Computed properties of PdAgC2 (R-3m)

PdAgC2 was modelled from PdAgO2 (R-3m) by replacing O by C.

Structure relaxed by r2SCAN in our DFT code. Relaxed separately: the hybrid HSE06 (our DFT code).

Computing times, on virtual CPUs of a shared AMD EPYC server
Method | k-points | One run
r2SCAN (our DFT code) | 14×14×14 | 56 s on 1 CPU
r2SCAN (our DFT code, second run) | 14×14×14 | 87 s on 1 CPU
TM (VASP) | 14×14×14 | not given
HSE06 (our DFT code) | 11×11×11 | 34 s on 6 CPUs
PBEsol+DMFT (w2dynamics) | 16×16×16 | not given
One run is the wall time to compute the 4-atom cell from scratch, at fixed geometry with those k-points, plus any analysis of its bands, orbitals and charges, which differs between methods. DMFT's k-points and times are for primitive cells, which can have fewer atoms, and one run covers its bands and all the iterations of its loop.

A machine-learned potential finds that this structure, once disturbed, distorts and gains at least 880 meV per atom. The formation energy's elemental references include diamond-cubic C. The plasma energy is the unscreened one, from the bands' slopes on the Fermi surface, which was sampled on a fine grid of its own, and not on the k-mesh. It is not the plasmon's energy, which is shifted by transitions between bands. Among metals that have been measured, Drude fits to optical data mostly come within 10% of such values for simple and noble metals. They are up to about 40% lower for transition metals and their compounds, and lower still for strongly correlated ones. The mean over directions is a root mean square. The product ρλ of resistivity and mean free path follows from the Fermi surface alone, which was sampled on a fine grid of its own, and not on the k-mesh. It assumes one mean free path λ for all electrons, and gives neither ρ nor λ by itself. The smaller it is, the less resistivity a thin film's or wire's surfaces add. As a guide to real films it is rough: among metals that have been measured, fits to resistivity against thickness match it for some, and are larger for most, at times tenfold. The mean over directions is a harmonic one. HSE06 tends to make a metal's bands too wide and its moments too large, so a GGA is often nearer to measurement.

The crystal is trigonal (R-3m). Its primitive cell in POSCAR format:
PdAgC2
1.0
-2.9527 0 0
1.4763 -2.5571 0
1.4763 0.8524 6.7241
C Pd Ag
2 1 1
Direct
0.2064 0.1032 0.3096
0.7936 0.8968 0.6904
0 0.5 0.5
0 0 0

Formation energy (eV/atom): r2SCAN gives 1.678, HSE06 gives 1.879
Volume per atom (Å³): r2SCAN gives 12.69, HSE06 gives 12.49
Drude plasma energy (mean over directions), in eV: r2SCAN gives 4.30
Resistivity times mean free path, ρλ (mean over directions), in 10⁻¹⁶ Ω m²: r2SCAN gives 13.0

It has no band gap in r2SCAN, and the states at the Fermi level are mainly C p. It has none in HSE06 either. The machine-learned potential MACE-MPA-0 disagrees on the volume per atom, giving 13.69 Å³. Dynamical mean-field theory (PBEsol+DMFT in w2dynamics; U = 5.2 eV and J = 0.7 eV on Pd d) describes the paramagnet at 600 K. Such results depend on U and J. The paramagnet is a Fermi liquid. It has a mass enhancement of 1.0 and no large unscreened d moment.

At 0 K, PBEsol in our DFT code finds no imaginary vibration at the zone centre, though the machine-learned potential MACE-MPA-0 finds it unstable, with imaginary vibration in a supercell of 16 atoms (down to 111i cm⁻¹). In r2SCAN it is unstable against its elements.